Relaxed structures: LaCoGeN

In LaCoGeN, every Ge atom was replaced by Sn or Pb. Each began in the structure of LaCoGeN, and the atoms and the lattice relaxed within its symmetry.

LaCoGeN (P4/nmm), relaxed in PBEsol (VASP):
{"group": "P4/nmm", "origin": 2, "cell": {"a": 3.82, "c": 8.499}, "sites": [["Co", "2a", 0.25, 0.75, 0], ["Ge", "2c", 0.25, 0.25, 0.1478], ["La", "2c", 0.25, 0.25, 0.656], ["N", "2c", 0.25, 0.25, 0.3744]]}

LaCoGeN (P4/nmm), relaxed in N12 (VASP):
{"group": "P4/nmm", "origin": 2, "cell": {"a": 3.826, "c": 8.414}, "sites": [["Co", "2a", 0.25, 0.75, 0], ["Ge", "2c", 0.25, 0.25, 0.1492], ["La", "2c", 0.25, 0.25, 0.6602], ["N", "2c", 0.25, 0.25, 0.3743]]}

LaCoSnN (P4/nmm), spin-polarized, relaxed in N12 (VASP) (doubtful):
{"group": "P4/nmm", "origin": 2, "cell": {"a": 3.872, "c": 9.358}, "sites": [["Co", "2a", 0.25, 0.75, 0], ["La", "2c", 0.25, 0.25, 0.6386], ["N", "2c", 0.25, 0.25, 0.3898], ["Sn", "2c", 0.25, 0.25, 0.1599]]}

LaCoPbN (P4/nmm), spin-polarized, unstable to distortion according to a learned potential, relaxed in PBEsol (VASP):
{"group": "P4/nmm", "origin": 2, "cell": {"a": 3.787, "c": 10.28}, "sites": [["Co", "2a", 0.25, 0.75, 0], ["La", "2c", 0.25, 0.25, 0.6238], ["N", "2c", 0.25, 0.25, 0.3992], ["Pb", "2c", 0.25, 0.25, 0.1639]]}

LaCoPbN (P4/nmm), spin-polarized, unstable to distortion according to a learned potential, relaxed in N12 (VASP):
{"group": "P4/nmm", "origin": 2, "cell": {"a": 3.784, "c": 10.295}, "sites": [["Co", "2a", 0.25, 0.75, 0], ["La", "2c", 0.25, 0.25, 0.624], ["N", "2c", 0.25, 0.25, 0.4004], ["Pb", "2c", 0.25, 0.25, 0.1653]]}
